Relaxed structures: Ca2Al2O5

In Ca2Al2O5, one Ca atom in 8 was replaced by Sc, In or Bi. All runs used one cell of 36 atoms, in which the atoms and the lattice relaxed.

Sc substituting for Ca in Ca2Al2O5 (Ima2), 1 in 8, spin-polarized, relaxed in HSE06:
36
Lattice="0.006 -5.4198 -5.2598 0.0053 5.4062 -5.2457 7.0907 -2.7034 2.6152" pbc="T T T"
O 3.562 -1.959 -8.588
O 2.01 0.33 -8.104
Al 0.074 0.003 -7.914
Al 3.53 -0.405 -7.712
O 0.194 -1.334 -6.606
O 6.923 -1.323 -6.607
O 3.413 -0.798 -5.979
O 1.99 -3.083 -5.403
O 5.076 -3.022 -5.411
O 2.006 2.314 -5.402
Ca 1.532 -5.3 -5.28
Ca 5.563 -5.274 -5.302
Al 0.02 -2.704 -5.301
Ca 5.491 0.111 -5.267
Al 3.516 -2.326 -5.075
Sc 1.619 0.236 -5.001
O 6.958 -1.367 -3.994
O 0.263 -1.321 -4.013
O 0.181 4.038 -3.972
O 3.545 -1.951 -3.333
O 5.09 -5.081 -2.72
Ca 5.623 -2.834 -2.681
Al 7.078 0 -2.687
O 1.961 0.306 -2.716
O 5.132 0.286 -2.681
Ca 1.518 -2.842 -2.635
Ca 1.535 2.591 -2.584
Ca 5.566 2.577 -2.595
Al 3.545 -0.405 -2.462
O 0.132 -1.351 -1.356
O 7.017 -1.356 -1.377
O 3.527 -0.807 -0.706
O 5.133 -3.019 -0.187
Al 7.057 -2.71 -0.031
Al 3.56 -2.356 0.18
O 6.892 -1.354 1.261

Sc substituting for Ca in Ca2Al2O5 (Ima2), 1 in 8, spin-polarized, relaxed in PBEsol:
36
Lattice="0.0032 -5.4016 -5.2464 0.0031 5.3894 -5.2337 7.0986 -2.6945 2.6125" pbc="T T T"
O 3.566 -1.954 -8.558
O 2.005 0.351 -8.095
Al 0.067 0.006 -7.897
Al 3.531 -0.386 -7.695
O 0.219 -1.311 -6.574
O 6.917 -1.309 -6.58
O 3.392 -0.774 -5.95
O 1.985 -3.089 -5.403
O 5.094 -3.012 -5.396
O 1.985 2.294 -5.39
Ca 1.533 -5.29 -5.266
Ca 5.559 -5.266 -5.3
Al 0.012 -2.694 -5.289
Ca 5.48 0.112 -5.236
Al 3.515 -2.327 -5.065
Sc 1.584 0.228 -5.01
O 6.969 -1.372 -3.968
O 0.284 -1.306 -4.014
O 0.194 4.025 -3.954
O 3.547 -1.959 -3.316
O 5.108 -5.052 -2.709
Ca 5.61 -2.816 -2.666
Al 7.093 0.002 -2.671
O 1.937 0.299 -2.717
Ca 1.517 -2.821 -2.632
O 5.167 0.274 -2.632
Ca 1.543 2.583 -2.576
Ca 5.569 2.569 -2.586
Al 3.547 -0.382 -2.472
O 7.04 -1.36 -1.373
O 0.124 -1.348 -1.352
O 3.519 -0.805 -0.7
O 5.155 -3.011 -0.209
Al 7.069 -2.701 -0.026
Al 3.564 -2.376 0.18
O 6.888 -1.344 1.26

Sc substituting for Ca in Ca2Al2O5 (Ima2), 1 in 8, spin-polarized, relaxed in r2SCAN:
36
Lattice="0.0056 -5.412 -5.2565 0.0051 5.3995 -5.2434 7.1006 -2.6998 2.6144" pbc="T T T"
O 3.569 -1.952 -8.589
O 2.012 0.338 -8.099
Al 0.076 0.006 -7.909
Al 3.535 -0.398 -7.713
O 0.202 -1.324 -6.594
O 6.93 -1.317 -6.599
O 3.407 -0.803 -5.984
O 1.99 -3.084 -5.402
O 5.087 -3.016 -5.406
O 2.003 2.309 -5.402
Ca 1.536 -5.3 -5.282
Ca 5.566 -5.273 -5.304
Al 0.016 -2.699 -5.297
Ca 5.486 0.107 -5.255
Al 3.519 -2.33 -5.076
Sc 1.62 0.232 -5.005
O 6.971 -1.368 -3.985
O 0.271 -1.313 -4.015
O 0.188 4.033 -3.966
O 3.548 -1.946 -3.336
O 5.101 -5.071 -2.715
Ca 5.621 -2.822 -2.676
Al 7.09 0.001 -2.682
O 1.948 0.298 -2.698
O 5.154 0.276 -2.654
Ca 1.52 -2.828 -2.636
Ca 1.542 2.592 -2.58
Ca 5.573 2.577 -2.594
Al 3.549 -0.392 -2.471
O 0.123 -1.351 -1.353
O 7.04 -1.357 -1.377
O 3.529 -0.812 -0.712
O 5.148 -3.01 -0.198
Al 7.068 -2.706 -0.029
Al 3.567 -2.364 0.176
O 6.896 -1.349 1.262

In substituting for Ca in Ca2Al2O5 (Ima2), 1 in 8, spin-polarized, relaxed in HSE06:
36
Lattice="0.0169 -5.4227 -5.2613 0.0025 5.4362 -5.2752 7.1431 -2.7276 2.6244" pbc="T T T"
O 3.589 -1.976 -8.609
O 2.047 0.326 -8.104
Al 0.031 0.012 -7.956
Al 3.596 -0.407 -7.763
O 0.212 -1.314 -6.612
O 6.987 -1.343 -6.632
O 3.664 -0.841 -6.048
O 2.018 -3.045 -5.378
O 2.004 2.448 -5.448
Ca 1.557 -5.294 -5.299
Ca 5.625 -5.282 -5.271
O 5.14 -3.043 -5.349
Al 0.022 -2.712 -5.306
Ca 5.604 0.138 -5.293
In 1.565 0.192 -5.266
Al 3.57 -2.308 -5.061
O 0.16 -1.365 -3.982
O 7.02 -1.381 -3.998
O 0.144 4.06 -3.987
O 3.571 -1.946 -3.304
O 5.143 -5.105 -2.811
O 5.124 0.304 -2.758
Ca 5.618 -2.861 -2.669
Ca 1.541 -2.85 -2.656
Al 7.125 0.015 -2.694
O 1.985 0.318 -2.581
Ca 1.547 2.582 -2.616
Ca 5.595 2.582 -2.629
Al 3.565 -0.408 -2.416
O 7.029 -1.359 -1.377
O 0.111 -1.343 -1.349
O 3.601 -0.762 -0.66
O 5.126 -3.048 -0.173
Al 7.139 -2.724 -0.036
Al 3.585 -2.32 0.181
O 6.951 -1.367 1.265

In substituting for Ca in Ca2Al2O5 (Ima2), 1 in 8, spin-polarized, relaxed in PBEsol:
36
Lattice="0.0145 -5.4191 -5.2527 0.0037 5.428 -5.2619 7.1398 -2.7211 2.6185" pbc="T T T"
O 3.587 -1.989 -8.57
O 2.035 0.33 -8.103
Al 0.039 0.011 -7.938
Al 3.59 -0.398 -7.744
O 0.207 -1.324 -6.605
O 6.98 -1.34 -6.62
O 3.65 -0.811 -6.006
O 2.009 -3.051 -5.382
O 5.143 -3.043 -5.355
O 1.999 2.435 -5.433
Ca 1.547 -5.293 -5.291
Ca 5.621 -5.273 -5.264
Al 0.02 -2.714 -5.3
Ca 5.611 0.134 -5.282
In 1.595 0.174 -5.222
Al 3.567 -2.317 -5.05
O 0.163 -1.372 -3.97
O 6.999 -1.37 -3.998
O 0.15 4.053 -3.979
O 3.571 -1.966 -3.282
O 5.145 -5.091 -2.809
O 5.129 0.314 -2.763
Ca 5.632 -2.853 -2.672
Al 7.121 0.01 -2.689
Ca 1.537 -2.849 -2.646
O 1.982 0.324 -2.61
Ca 1.54 2.58 -2.618
Ca 5.598 2.579 -2.619
Al 3.568 -0.405 -2.413
O 7.002 -1.346 -1.365
O 0.122 -1.34 -1.347
O 3.593 -0.744 -0.646
O 5.133 -3.05 -0.175
Al 7.122 -2.717 -0.039
Al 3.586 -2.318 0.186
O 6.944 -1.369 1.264

In substituting for Ca in Ca2Al2O5 (Ima2), 1 in 8, spin-polarized, relaxed in r2SCAN:
36
Lattice="0.0188 -5.4188 -5.2599 0.0018 5.4347 -5.2764 7.1467 -2.7285 2.6242" pbc="T T T"
O 3.592 -1.973 -8.614
O 2.048 0.329 -8.101
Al 0.031 0.015 -7.955
Al 3.6 -0.403 -7.767
O 0.22 -1.31 -6.608
O 6.989 -1.341 -6.63
O 3.664 -0.851 -6.054
O 1.997 2.457 -5.452
O 2.017 -3.046 -5.375
Ca 1.559 -5.297 -5.297
Ca 5.632 -5.285 -5.274
O 5.15 -3.043 -5.345
Al 0.022 -2.71 -5.305
Ca 5.604 0.132 -5.293
In 1.575 0.187 -5.267
Al 3.574 -2.316 -5.06
O 0.165 -1.362 -3.981
O 7.022 -1.38 -3.998
O 0.144 4.059 -3.986
O 3.574 -1.945 -3.304
O 5.153 -5.103 -2.807
O 5.129 0.303 -2.758
Ca 5.622 -2.854 -2.669
Ca 1.542 -2.842 -2.657
Al 7.13 0.014 -2.695
O 1.98 0.315 -2.574
Ca 1.55 2.585 -2.619
Ca 5.595 2.584 -2.632
Al 3.566 -0.404 -2.416
O 7.032 -1.357 -1.374
O 0.107 -1.341 -1.348
O 3.603 -0.761 -0.66
O 5.13 -3.048 -0.177
Al 7.143 -2.724 -0.035
Al 3.586 -2.322 0.177
O 6.951 -1.369 1.266

Bi substituting for Ca in Ca2Al2O5 (Ima2), 1 in 8, spin-polarized, relaxed in HSE06:
36
Lattice="0.0292 -5.4425 -5.2871 0.006 5.4718 -5.3173 7.1394 -2.7514 2.6344" pbc="T T T"
O 2.047 0.34 -8.104
Al 0.057 0.014 -7.974
Al 3.597 -0.425 -7.854
Ca 1.564 -2.808 -7.836
O 0.142 -1.383 -6.694
O 6.989 -1.358 -6.693
O 3.684 -0.959 -6.17
O 2.013 2.509 -5.628
O 2.019 -3.064 -5.401
O 5.153 -3.097 -5.396
Ca 5.571 0.145 -5.38
Ca 1.53 -5.318 -5.328
Ca 5.643 -5.311 -5.337
Al 3.596 -2.371 -5.102
Bi 1.837 0.339 -5.094
O 6.935 -1.333 -4.074
O 0.158 -1.382 -3.989
O 0.185 4.091 -4.031
O 3.577 -1.925 -3.362
O 3.548 3.462 -3.434
O 5.133 -5.133 -2.801
Al 7.124 -5.466 -2.708
Ca 1.511 -2.86 -2.702
Ca 5.692 -2.875 -2.732
Al 7.069 0.038 -2.749
O 5.146 0.295 -2.662
O 1.946 0.278 -2.557
Ca 5.566 2.602 -2.6
Al 3.568 -0.413 -2.42
O 7.148 -1.356 -1.402
O 0.033 -1.335 -1.35
O 3.573 -0.751 -0.661
O 5.144 -3.012 -0.259
Al 7.077 -2.758 -0.017
Al 3.595 -2.322 0.143
O 6.911 -1.395 1.266

Bi substituting for Ca in Ca2Al2O5 (Ima2), 1 in 8, spin-polarized, relaxed in PBEsol:
36
Lattice="0.0298 -5.4342 -5.2775 0.0049 5.462 -5.3061 7.1342 -2.7476 2.6292" pbc="T T T"
O 2.04 0.354 -8.083
Al 0.051 0.016 -7.961
Al 3.598 -0.416 -7.844
O 0.158 -1.377 -6.678
O 6.976 -1.352 -6.674
O 3.687 -0.954 -6.15
O 1.986 2.515 -5.617
O 2.007 -3.067 -5.395
O 5.162 -3.105 -5.391
Ca 5.564 0.148 -5.358
Ca 1.527 -5.315 -5.32
Ca 5.642 -5.311 -5.334
Al 3.596 -2.384 -5.089
Bi 1.818 0.301 -5.111
O 6.922 -1.335 -4.063
O 0.174 -1.375 -3.985
O 0.196 4.088 -4.02
O 3.547 3.444 -3.415
O 3.577 -1.942 -3.342
O 5.142 -5.113 -2.802
Al 7.121 -5.463 -2.704
Ca 5.685 -2.866 -2.72
Ca 1.508 -2.85 -2.693
Al 7.078 0.034 -2.74
O 5.153 0.302 -2.653
O 1.934 0.285 -2.551
Ca 1.536 2.625 -2.559
Ca 5.563 2.595 -2.597
Al 3.565 -0.404 -2.42
O 0.034 -1.33 -1.35
O 7.123 -1.349 -1.389
O 3.567 -0.738 -0.648
O 5.145 -3.017 -0.275
Al 7.075 -2.748 -0.021
Al 3.588 -2.331 0.141
O 6.898 -1.395 1.268

Bi substituting for Ca in Ca2Al2O5 (Ima2), 1 in 8, spin-polarized, relaxed in r2SCAN:
36
Lattice="0.0298 -5.4397 -5.2869 0.0051 5.4692 -5.3173 7.1452 -2.7512 2.6346" pbc="T T T"
O 2.047 0.342 -8.101
Al 0.055 0.015 -7.974
Al 3.601 -0.422 -7.859
Ca 1.569 -2.803 -7.839
O 0.145 -1.381 -6.692
O 6.991 -1.357 -6.689
O 3.687 -0.974 -6.178
O 2.004 2.519 -5.626
O 2.014 -3.065 -5.395
O 5.16 -3.102 -5.395
Ca 5.57 0.141 -5.375
Ca 1.53 -5.322 -5.327
Ca 5.652 -5.318 -5.341
Al 3.599 -2.383 -5.102
Bi 1.853 0.329 -5.098
O 6.939 -1.334 -4.073
O 0.158 -1.38 -3.988
O 0.187 4.091 -4.029
O 3.581 -1.922 -3.365
O 3.55 3.46 -3.438
O 5.141 -5.131 -2.799
Al 7.13 -5.465 -2.706
Ca 1.511 -2.852 -2.702
Ca 5.697 -2.868 -2.731
Al 7.08 0.036 -2.747
O 5.154 0.295 -2.661
O 1.946 0.28 -2.557
Ca 5.567 2.604 -2.602
Al 3.572 -0.408 -2.42
O 7.144 -1.352 -1.395
O 0.034 -1.333 -1.352
O 3.575 -0.748 -0.661
O 5.149 -3.009 -0.26
Al 7.082 -2.755 -0.018
Al 3.596 -2.323 0.14
O 6.916 -1.397 1.27
